Relaxed structures: RuPtNi2

Films of RuPtNi2 with (100) faces were cut to different thicknesses. Each has the bulk's composition, and bare surfaces. The in-plane lattice was held at the bulk's, and all atoms relaxed.

RuPtNi2 (I-4m2), relaxed in PBEsol:
{"group": "I-4m2", "cell": {"a": 3.626, "c": 7.481}, "sites": [["Ni", "2a", 0, 0, 0], ["Ni", "2d", 0, 0.5, 0.75], ["Pt", "2c", 0, 0.5, 0.25], ["Ru", "2b", 0, 0, 0.5]]}

The (100) surface of RuPtNi2 (I-4m2), 3.6 Å film, spin-polarized, relaxed in r2SCAN:
8
Lattice="7.5306 0 0 0 3.6367 0 0 0 14.8132" pbc="T T F"
Pt 5.642 0 6.368
Ru 0.097 1.818 6.502
Ni 3.68 1.818 6.638
Ni 1.876 0 6.717
Ni 5.642 1.818 8.097
Ni 7.445 0 8.175
Ru 3.863 0 8.311
Pt 1.877 1.818 8.445

The (100) surface of RuPtNi2 (I-4m2), 3.6 Å film, spin-polarized, relaxed in PBEsol:
8
Lattice="7.4811 0 0 0 3.6265 0 0 0 14.8132" pbc="T T F"
Pt 5.682 0 6.501
Ni 3.75 1.813 6.51
Ni 1.773 0 6.616
Ru 0.017 1.813 6.681
Ru 3.757 0 8.132
Ni 5.514 1.813 8.198
Ni 0.009 0 8.303
Pt 1.941 1.813 8.312

The (100) surface of RuPtNi2 (I-4m2), 5.4 Å film, relaxed in r2SCAN:
12
Lattice="7.5306 0 0 0 3.6367 0 0 0 16.6265" pbc="T T F"
Pt 5.673 0 6.536
Ni 1.812 0 6.579
Ru -0.001 1.818 6.552
Ni 3.794 1.818 6.597
Ni 0.003 0 8.313
Ru 3.764 0 8.313
Pt 1.877 1.818 8.313
Ni 5.687 1.818 8.313
Ni 1.812 0 10.048
Ni 3.794 1.818 10.03
Pt 5.673 0 10.091
Ru -0.001 1.818 10.075

The (100) surface of RuPtNi2 (I-4m2), 5.4 Å film, relaxed in PBEsol:
12
Lattice="7.4811 0 0 0 3.6265 0 0 0 16.6265" pbc="T T F"
Pt 5.639 0 6.538
Ni 1.806 0 6.579
Ni 3.764 1.813 6.6
Ru 7.479 1.813 6.557
Ni 0.004 0 8.313
Ru 3.741 0 8.313
Pt 1.866 1.813 8.313
Ni 5.641 1.813 8.313
Ni 1.806 0 10.048
Ni 3.764 1.813 10.027
Pt 5.639 0 10.089
Ru 7.479 1.813 10.07

The (100) surface of RuPtNi2 (I-4m2), 7.3 Å film, relaxed in r2SCAN:
16
Lattice="7.5306 0 0 0 3.6367 0 0 0 18.4397" pbc="T T F"
Pt 5.686 0 6.53
Ni 1.781 0 6.575
Ru 0.005 1.818 6.589
Ni 3.786 1.818 6.556
Ru 3.761 0 8.212
Pt 1.882 1.818 8.311
Ni 5.671 1.818 8.3
Ni 0.018 0 8.362
Ni 1.906 0 10.139
Pt 5.647 0 10.129
Ni 3.783 1.818 10.078
Ru 7.527 1.818 10.228
Ni 0.021 0 11.883
Ru 3.771 0 11.851
Pt 1.921 1.818 11.909
Ni 5.547 1.818 11.865

The (100) surface of RuPtNi2 (I-4m2), 7.3 Å film, relaxed in PBEsol:
16
Lattice="7.4811 0 0 0 3.6265 0 0 0 18.4397" pbc="T T F"
Pt 5.65 0 6.537
Ni 1.781 0 6.578
Ru 0.004 1.813 6.592
Ni 3.759 1.813 6.566
Ru 3.738 0 8.226
Pt 1.872 1.813 8.312
Ni 5.627 1.813 8.304
Ni 0.014 0 8.355
Ni 1.886 0 10.136
Pt 5.612 0 10.127
Ni 3.755 1.813 10.085
Ru 7.478 1.813 10.213
Ru 3.745 0 11.848
Ni 0.018 0 11.874
Pt 1.909 1.813 11.903
Ni 5.521 1.813 11.862
